Crystal record: Ga2InPAs2 (I-4m2)

This crystal was modelled from Ga2AlPAs2 (I-4m2; itself made from GaAs by substitution) by replacing Al by In.

How was it computed?
VASP relaxed the cell in PBEsol, with PBE PAW potentials (P, Ga_d, As, In_d), a 450 eV cutoff, Gaussian smearing of 0.1 eV. That geometry also served for the hybrid HSE06@PBE (GPAW). A copy was also relaxed with the machine-learned potential PET-OMat-S.

Computing times, on virtual CPUs of a shared server
Method | k-points | One run
PBEsol (VASP) | 10×10×10 | not given
r2SCAN (VASP) | 10×10×10 | not given
HSE06@PBE (GPAW) | 6×6×6 | 22 min on 4 CPUs
PET-OMat-S | n/a | under 1 s on 1 CPU
One run is the wall time to compute the 6-atom cell from scratch, at fixed geometry with those k-points, plus any analysis of its bands, orbitals and charges, which differs between methods.

The formation energy's elemental references include orthorhombic P.

Where are the atoms?
The crystal is tetragonal (I-4m2). Its primitive cell in fractional coordinates:
a, b, c = 4.037, 4.037, 9.107 Å; α, β, γ = 77.19°, 77.19°, 90°
In 0.5 0.5 0
P 0.75 0.25 0.5
Ga 0.8254 0.8254 0.3493
Ga 0.1746 0.1746 0.6507
As 0.0942 0.5942 0.8115
As 0.4058 0.9058 0.1885

In has 4 As at 2.59 Å; Ga has 2 As at 2.45 and 2 P at 2.40 Å.

What does the calculation predict?
Property | Method and value
Band gap (eV) | PBEsol gives 0.36, HSE06@PBE gives 1.12
Formation energy (eV/atom) | PBEsol gives −0.271, PET-OMat-S gives −0.293
Volume per atom (Å³) | PBEsol gives 23.49, PET-OMat-S gives 24.60
Bulk modulus (GPa) | PET-OMat-S gives 60
Harmonic-mean electron mass (m_e) | PBEsol gives 0.029
Harmonic-mean hole mass (m_e) | PBEsol gives 0.07

In PBEsol the gap is direct; the conduction edge is mainly Ga s and As s.

What is known of its stability?
At 0 K, PET-OMat-S finds no imaginary vibration in a supercell of 24 atoms.